Monoclinic LaLu5Al2O12 from first principles

This crystal was derived from La3AlO6 (Cmc21) by replacing 83.3% of the La by Y in an ordered pattern, then replacing Y by Lu.

Structure relaxed by r2SCAN in the program VASP. Also run on that structure: mBJ (VASP). Relaxed separately: PBEsol (VASP).

Computing times, on virtual CPUs of a shared server
Method | k-points | One run
r2SCAN (VASP) | 3×3×4 | 4.4 min on 8 CPUs
PBEsol (VASP) | 3×3×4 | 4.3 min on 4 CPUs
mBJ (VASP) | 3×3×4 | 9.6 min on 4 CPUs
One run is the wall time to compute the 20-atom cell from scratch, at fixed geometry with those k-points, plus any analysis of its bands, orbitals and charges, which differs between methods.

Band gap (eV): r2SCAN gives 4.60, mBJ gives 5.36, PBEsol gives 3.88
Formation energy (eV/atom): r2SCAN gives −3.725, PBEsol gives −3.471
Volume per atom (Å³): r2SCAN gives 12.89, PBEsol gives 12.70
Harmonic-mean electron mass (m_e): r2SCAN gives 0.415, PBEsol gives 0.388

In r2SCAN the gap is indirect; the valence edge is mainly O p; the conduction edge is mainly Lu s and O s.

At 0 K, the machine-learned potential SevenNet-0 finds no imaginary vibration in a supercell of 40 atoms.

data_LaLu5Al2O12
_symmetry_space_group_name_H-M 'Cm'
_symmetry_Int_Tables_number 8
_cell_length_a 11.084
_cell_length_b 8.696
_cell_length_c 5.348
_cell_angle_alpha 90
_cell_angle_beta 90.47
_cell_angle_gamma 90
loop_
_atom_site_label
_atom_site_fract_x
_atom_site_fract_y
_atom_site_fract_z
O1 0.4815 0.1654 0.1955
O2 0.0061 0.3346 0.711
O3 0.2591 0.1572 0.6652
O4 0.2428 0.3414 0.1535
O5 0.9595 0 0.1405
O6 0.8003 0 0.6767
O7 0.2125 0 0.1739
O8 0.0466 0 0.6382
Al1 0.8127 0 0.004
Al2 0.1929 0 0.5036
Lu1 0.3946 0.3068 0.4694
Lu2 0.104 0.1901 0.9696
La1 0.6077 0 0.4331
Lu3 0.3915 0 0.9296